Relaxed structures: Ga2AlN3

In Ga2AlN3, one Ga atom in 12 (site 1 of 2) was replaced by Si, Hg or Pb. All runs used one cell of 36 atoms, in which the atoms and the lattice relaxed.

Si substituting for Ga (site 1 of 2) in Ga2AlN3 (P63mc), 1 in 12, relaxed in PBE:
{"group": "P31m", "cell": {"a": 5.52, "c": 15.531}, "sites": [["Al", "1a", 0, 0, 0.499], ["Al", "2b", "1/3", "2/3", 0.5007], ["Al", "3c", 0, 0.3286, 0.9998], ["Ga", "1a", 0, 0, 0.1661], ["Ga", "2b", "1/3", "2/3", 0.1639], ["Ga", "2b", "1/3", "2/3", 0.8332], ["Ga", "3c", 0, 0.3325, 0.6656], ["Ga", "3c", 0, 0.3344, 0.3342], ["N", "1a", 0, 0, 0.0377], ["N", "1a", 0, 0, 0.3768], ["N", "1a", 0, 0, 0.7188], ["N", "2b", "1/3", "2/3", 0.0324], ["N", "2b", "1/3", "2/3", 0.3782], ["N", "2b", "1/3", "2/3", 0.7077], ["N", "3c", 0, 0.304, 0.8741], ["N", "3c", 0, 0.3308, 0.5388], ["N", "3c", 0, 0.3347, 0.206], ["Si", "1a", 0, 0, 0.8342]]}

Hg substituting for Ga (site 1 of 2) in Ga2AlN3 (P63mc), 1 in 12, relaxed in PBE:
{"group": "P31m", "cell": {"a": 5.551, "c": 15.717}, "sites": [["Al", "1a", 0, 0, 0.5002], ["Al", "2b", "1/3", "2/3", 0.4966], ["Al", "3c", 0, 0.3383, 0.0044], ["Ga", "1a", 0, 0, 0.1655], ["Ga", "2b", "1/3", "2/3", 0.168], ["Ga", "2b", "1/3", "2/3", 0.8325], ["Ga", "3c", 0, 0.3317, 0.3345], ["Ga", "3c", 0, 0.3381, 0.6601], ["Hg", "1a", 0, 0, 0.8309], ["N", "1a", 0, 0, 0.038], ["N", "1a", 0, 0, 0.3779], ["N", "1a", 0, 0, 0.689], ["N", "2b", "1/3", "2/3", 0.0426], ["N", "2b", "1/3", "2/3", 0.3754], ["N", "2b", "1/3", "2/3", 0.706], ["N", "3c", 0, 0.3318, 0.2087], ["N", "3c", 0, 0.3378, 0.5337], ["N", "3c", 0, 0.3733, 0.884]]}

Pb substituting for Ga (site 1 of 2) in Ga2AlN3 (P63mc), 1 in 12, spin-polarized, relaxed in PBE:
{"group": "P31m", "cell": {"a": 5.575, "c": 15.734}, "sites": [["Al", "1a", 0, 0, 0.5007], ["Al", "2b", "1/3", "2/3", 0.4953], ["Al", "3c", 0, 0.3413, 0.0058], ["Ga", "1a", 0, 0, 0.1653], ["Ga", "2b", "1/3", "2/3", 0.1689], ["Ga", "2b", "1/3", "2/3", 0.8348], ["Ga", "3c", 0, 0.3309, 0.3344], ["Ga", "3c", 0, 0.3418, 0.6586], ["N", "1a", 0, 0, 0.0369], ["N", "1a", 0, 0, 0.3782], ["N", "1a", 0, 0, 0.6832], ["N", "2b", "1/3", "2/3", 0.0437], ["N", "2b", "1/3", "2/3", 0.3745], ["N", "2b", "1/3", "2/3", 0.7065], ["N", "3c", 0, 0.331, 0.2086], ["N", "3c", 0, 0.3398, 0.5326], ["N", "3c", 0, 0.3764, 0.8853], ["Pb", "1a", 0, 0, 0.8323]]}
